Relaxed structures: Zr5Ag

Films of Zr5Ag with (101) faces were cut to different thicknesses. Each has the bulk's composition, and bare surfaces. Indices refer to the conventional cell of the ordered crystal (P4/mmm). On the cubic axes of the simpler crystal in which Zr and Ag aren't told apart, (101) is of the type {331}. The in-plane lattice was held at the bulk's, and all atoms relaxed.

Zr5Ag (P4/mmm), relaxed in PBEsol:
{"group": "P4/mmm", "cell": {"a": 3.143, "c": 12.918}, "sites": [["Ag", "1d", 0.5, 0.5, 0.5], ["Zr", "1a", 0, 0, 0], ["Zr", "2g", 0, 0, 0.3444], ["Zr", "2h", 0.5, 0.5, 0.1734]]}

The (101) surface of Zr5Ag (P4/mmm), 6.1 Å film, relaxed in r2SCAN:
12
Lattice="13.3766 0 0 0 3.2056 0 0 0 18.1725" pbc="T T F"
Zr 2.145 1.603 6.641
Zr 8.738 0 6.791
Ag 5.987 1.603 7.31
Zr 12.337 0 7.466
Zr 3.753 0 8.658
Zr 10.108 1.603 8.881
Zr 0.99 1.603 9.291
Zr 7.345 0 9.514
Zr 12.138 0 10.707
Ag 5.111 1.603 10.863
Zr 2.361 0 11.381
Zr 8.953 1.603 11.532

The (101) surface of Zr5Ag (P4/mmm), 6.1 Å film, relaxed in PBEsol:
12
Lattice="13.2933 0 0 0 3.1431 0 0 0 18.1725" pbc="T T F"
Zr 1.945 1.572 6.632
Zr 8.709 0 6.883
Zr 12.246 0 7.41
Ag 6.02 1.572 7.459
Zr 3.656 0 8.576
Zr 10.129 1.572 8.903
Zr 0.9 1.572 9.269
Zr 7.373 0 9.597
Ag 5.01 1.572 10.714
Zr 12.076 0 10.762
Zr 2.32 0 11.289
Zr 9.084 1.572 11.541

The (101) surface of Zr5Ag (P4/mmm), 9.2 Å film, relaxed in r2SCAN:
18
Lattice="13.3766 0 0 0 3.2056 0 0 0 21.2341" pbc="T T F"
Zr 8.436 0 6.578
Zr 1.952 1.603 6.701
Ag 5.916 1.603 7.38
Zr 12.794 0 7.593
Zr 10.042 1.603 8.532
Zr 3.638 0 8.591
Zr 7.469 0 9.443
Zr 1.119 1.603 9.699
Zr 11.858 0 10.617
Ag 5.169 1.603 10.617
Zr 9.22 1.603 11.536
Zr 2.869 0 11.791
Zr 6.701 0 12.643
Zr 0.297 1.603 12.703
Zr 10.922 0 13.641
Ag 4.423 1.603 13.855
Zr 8.387 1.603 14.533
Zr 1.903 0 14.656

The (101) surface of Zr5Ag (P4/mmm), 9.2 Å film, relaxed in PBEsol:
18
Lattice="13.2933 0 0 0 3.1431 0 0 0 21.2341" pbc="T T F"
Zr 8.369 0 6.661
Zr 1.918 1.572 6.774
Ag 5.871 1.572 7.45
Zr 12.67 0 7.634
Zr 10.017 1.572 8.545
Zr 3.604 0 8.624
Zr 7.435 0 9.472
Zr 1.086 1.572 9.72
Zr 11.784 0 10.617
Ag 5.137 1.572 10.617
Zr 9.189 1.572 11.514
Zr 2.84 0 11.762
Zr 6.67 0 12.61
Zr 0.258 1.572 12.689
Zr 10.898 0 13.6
Ag 4.403 1.572 13.784
Zr 8.357 1.572 14.46
Zr 1.906 0 14.573

The (101) surface of Zr5Ag (P4/mmm), 12.2 Å film, relaxed in r2SCAN:
24
Lattice="13.3766 0 0 0 3.2056 0 0 0 24.2958" pbc="T T F"
Zr 8.63 0 6.601
Zr 1.869 1.603 6.632
Ag 6.012 1.603 7.327
Zr 12.686 0 7.547
Zr 3.636 0 8.496
Zr 10.063 1.603 8.624
Zr 7.433 0 9.434
Zr 1.094 1.603 9.618
Ag 5.15 1.603 10.616
Zr 11.96 0 10.667
Zr 9.167 1.603 11.545
Zr 2.871 0 11.669
Zr 6.709 0 12.626
Zr 0.412 1.603 12.751
Zr 10.996 0 13.629
Ag 4.429 1.603 13.68
Zr 8.485 1.603 14.678
Zr 2.147 0 14.862
Zr 12.893 1.603 15.672
Zr 5.943 0 15.8
Zr 10.27 0 16.749
Ag 3.568 1.603 16.969
Zr 0.95 0 17.695
Zr 7.71 1.603 17.663

The (101) surface of Zr5Ag (P4/mmm), 12.2 Å film, relaxed in PBEsol:
24
Lattice="13.2933 0 0 0 3.1431 0 0 0 24.2958" pbc="T T F"
Zr 8.475 0 6.707
Zr 1.856 1.572 6.74
Ag 5.934 1.572 7.437
Zr 12.592 0 7.609
Zr 3.61 0 8.566
Zr 10.03 1.572 8.638
Zr 7.408 0 9.503
Zr 1.063 1.572 9.673
Ag 5.096 1.572 10.646
Zr 11.858 0 10.693
Zr 9.178 1.572 11.553
Zr 2.824 0 11.696
Zr 6.695 0 12.599
Zr 0.342 1.572 12.742
Zr 10.955 0 13.602
Ag 4.424 1.572 13.65
Zr 8.457 1.572 14.623
Zr 2.111 0 14.793
Zr 5.91 0 15.729
Zr 12.783 1.572 15.658
Zr 10.221 0 16.687
Ag 3.586 1.572 16.859
Zr 1.045 0 17.589
Zr 7.664 1.572 17.556
